Relaxed structures: Rb2NiAs2

Films of Rb2NiAs2 with (100) faces were cut to different thicknesses. Each has the bulk's composition, and bare surfaces. Indices refer to the conventional cell of the ordered crystal (Cmcm). The in-plane lattice was held at the bulk's, and all atoms relaxed.

Rb2NiAs2 (Cmcm), relaxed in PBEsol:
{"group": "Cmcm", "cell": {"a": 6.773, "b": 14.156, "c": 5.855}, "sites": [["As", "8g", 0.1789, 0.0959, 0.25], ["Ni", "4a", 0, 0, 0], ["Rb", "4c", 0, 0.2081, 0.75], ["Rb", "4c", 0, 0.4081, 0.25]]}

The (100) surface of Rb2NiAs2 (Cmcm), 6.8 Å film, relaxed in PBEsol:
20
Lattice="14.1556 0 0 0 5.8543 0 0 0 18.8102" pbc="T T F"
Rb 9.471 1.464 6.768
Rb 4.684 4.391 6.768
As 5.901 1.464 7.226
As 8.255 4.391 7.226
Rb 2.211 1.464 8.03
Rb 11.945 4.391 8.03
Ni 7.078 0.001 8.575
Ni 7.078 2.928 8.575
As 12.739 1.464 9.156
As 1.417 4.391 9.156
As 5.661 1.464 9.654
As 8.495 4.391 9.654
Ni 0 0.001 10.235
Ni 0 2.928 10.235
Rb 9.289 1.464 10.78
Rb 4.867 4.391 10.78
As 12.978 1.464 11.585
As 1.177 4.391 11.585
Rb 2.394 1.464 12.042
Rb 11.762 4.391 12.042

The (100) surface of Rb2NiAs2 (Cmcm), 10.2 Å film, relaxed in PBEsol:
30
Lattice="14.1556 0 0 0 5.8543 0 0 0 22.1975" pbc="T T F"
As 6.003 1.464 6.54
As 8.152 4.391 6.54
Rb 9.684 1.464 6.87
Rb 4.471 4.391 6.87
Ni 7.078 0.001 8.003
Rb 1.657 1.464 7.989
Ni 7.078 2.928 8.003
Rb 12.498 4.391 7.989
As 5.534 1.464 8.945
As 8.622 4.391 8.945
As 12.824 1.464 9.866
As 1.332 4.391 9.866
Ni 0 0.001 11.099
Rb 3.026 1.464 11.099
Rb 8.416 1.464 11.099
Ni 0 2.928 11.099
Rb 5.739 4.392 11.099
Rb 11.13 4.392 11.099
As 12.824 1.464 12.332
As 1.332 4.392 12.332
As 5.534 1.464 13.252
As 8.622 4.392 13.252
Ni 7.078 0.001 14.194
Rb 1.657 1.464 14.209
Ni 7.078 2.928 14.194
Rb 12.498 4.392 14.209
Rb 9.684 1.465 15.327
Rb 4.471 4.392 15.327
As 6.003 1.465 15.658
As 8.152 4.392 15.658

The (100) surface of Rb2NiAs2 (Cmcm), 13.5 Å film, relaxed in PBEsol:
40
Lattice="14.1556 0 0 0 5.8543 0 0 0 25.5849" pbc="T T F"
As 5.969 1.465 6.667
As 8.186 4.392 6.667
Rb 9.694 1.465 7.004
Rb 4.462 4.392 7.004
Rb 1.794 1.464 8.009
Rb 12.362 4.392 8.009
Ni 7.078 0.001 8.082
Ni 7.078 2.928 8.082
As 5.526 1.465 9.071
As 8.63 4.392 9.071
As 12.768 1.464 9.641
As 1.387 4.392 9.641
Ni 0 0.001 10.837
Ni 0 2.928 10.837
Rb 8.394 1.465 10.987
Rb 5.762 4.392 10.987
Rb 2.967 1.464 11.319
Rb 11.189 4.392 11.319
As 12.868 1.464 12.082
As 1.288 4.392 12.082
As 5.79 1.465 13.503
As 8.365 4.392 13.503
Rb 10.045 1.465 14.266
Rb 4.111 4.392 14.266
Rb 1.316 1.465 14.598
Rb 12.839 4.392 14.598
Ni 7.078 0.001 14.748
Ni 7.078 2.928 14.748
As 5.691 1.465 15.944
As 8.465 4.392 15.944
As 12.604 1.465 16.514
As 1.552 4.392 16.514
Ni 0 0.001 17.503
Ni 0 2.928 17.503
Rb 8.871 1.465 17.576
Rb 5.284 4.392 17.576
Rb 2.616 1.465 18.581
Rb 11.539 4.392 18.581
As 13.047 1.465 18.917
As 1.108 4.392 18.917
